PdSnSb2 (Cmmm)

This crystal was built from AuSnSb2 (P2/m) by replacing Au by Pd.

Structure relaxed by PBEsol in our DFT code. Relaxed separately: the hybrid HSE06 (our DFT code), the machine-learned potential PET-MAD-S 1.6 and r2SCAN (VASP).

Computing times, on virtual CPUs of a shared AMD EPYC server
Method | k-points | One run
PBEsol (our DFT code) | 8×9×8 | 34 s on 1 CPU
r2SCAN (VASP) | 8×9×8 | not given
mBEEF (VASP) | 8×9×8 | not given
HSE06 (our DFT code) | 7×7×7 | 33 s on 4 CPUs
HISS (our DFT code) | 7×7×7 | 35 s on 4 CPUs
PET-MAD-S 1.6 | n/a | under 1 s on 1 CPU
One run is the wall time to compute the 4-atom cell from scratch, at fixed geometry with those k-points, plus any analysis of its bands, orbitals and charges, which differs between methods.

The Fermi velocity is from interpolated bands, which at times puts it 10 to 20% too low. HSE06 tends to make a metal's bands too wide and its moments too large, so a GGA is often nearer to measurement. The density of states is a broadened average over interpolated bands, and can be 20% or more from the value at the Fermi level itself.

{"space_group": "Cmmm (No. 65)", "abc_angstrom": [5.659, 8.251, 4.127], "angles": [90, 90, 90], "sites": [["Sn", "2b", 0, 0.5, 0], ["Sb", "4j", 0, 0.204, 0.5], ["Pd", "2a", 0, 0, 0]]}

Property | PBEsol | HSE06 | PET-MAD-S 1.6 | r2SCAN
Formation energy (eV/atom) | −0.187 | −0.201 | −0.111 | −0.130
Volume per atom (Å³) | 24.09 | 24.38 | 24.77 | 24.63
Bulk modulus (GPa) | 73 | 71 | 67 | n/a
Density of states at E_F (states/eV per atom) | 0.54 | 0.40 | n/a | 0.54
Shear modulus (GPa) | 20 | 18 | 20 | n/a
Debye temperature from elasticity (K) | 181 | 173 | 183 | n/a
Highest phonon at Γ (cm⁻¹) | 188 | 188 | 178 | 176
Mean Fermi velocity (10⁵ m/s) | 7.9 | 8.2 | n/a | 7.5

It has no band gap in PBEsol, and the states at the Fermi level are mainly Sb p and Sn p. It has none in HSE06 or HISS either.

At 0 K, PBEsol finds no imaginary vibration at the zone centre.